Magnetic moments of Nb4Cr2Zn7 (R-3m)

The starting structure is that of Nb6Zn7 (R-3m), with the Nb on one of its sites replaced by Cr.

VASP relaxed the atoms and the lattice in PBE, with PBE PAW potentials (Cr_pv, Zn, Nb_pv), a 520 eV cutoff, Gaussian smearing of 0.1 eV and 6×6×6 k-points along the computed cell's own vectors. The spins are collinear and spin–orbit coupling is left out, so no moment has an orbital part. An atom's moment is the part within a sphere round it, so the atoms' moments needn't add up to the cell's. In a test, a search of spin orders like the one below ended with antiparallel spins for three in four known antiferromagnets, and with parallel ones for seven in eight ferromagnets.

Computing times, on virtual CPUs of a shared server
Method | k-points | Work | Runs | Total CPU time
PBE (VASP) | 6×6×6 | 1 cell of 13 atoms, relaxed | 7 | 15 h
A total includes any relaxation, mostly from another method's geometry, and further runs for band edges, spin states, other properties or references, whose cells and meshes can differ.

The PBE formation energy is against the pure elements, each relaxed by the same method, and has no fitted corrections. In a test on known compounds, such values lay typically 0.05 eV per atom from measured enthalpies, and over 0.18 in one case of ten. It doesn't show whether the crystal is stable against other compounds.

Net spin moment of the 13-atom cell: PBE gives 0.00 μB
Formation energy: PBE gives −0.017 eV/atom
Volume: PBE gives 14.78 Å³ per atom

In PBE the state given has no atom with a moment of 0.1 μB or more, and no gap or one of under 0.1 eV. Its spins started with sizes of 3 μB on Cr. The crystal was first relaxed from a start with parallel spins, and two other patterns of signs were then tried at that geometry. The first state is the one given. The nearest other had antiparallel spins that cancel, and lay within 1 meV per atom of Cr of it, above or below. So small a difference leaves the true order open. The relaxation kept the symmetry of the atoms and their starting spins. Any distortions of under 0.02 Å were then averaged out.

The crystal is trigonal, R-3m (No. 166, hexagonal axes), with a = 4.968 Å, c = 26.959 Å. These and the sites are of the conventional cell, and the computed one has 13 atoms.

Element | Site | Position | Spin moment in PBE (μB)
Cr | 6c | 0, 0, 0.4604 | 0.00
Zn | 3a | 0, 0, 0 | 0.00
Zn | 18h | 0.3385, 0.1692, 0.0772 | 0.00
Nb | 6c | 0, 0, 0.1649 | 0.00
Nb | 6c | 0, 0, 0.3525 | 0.00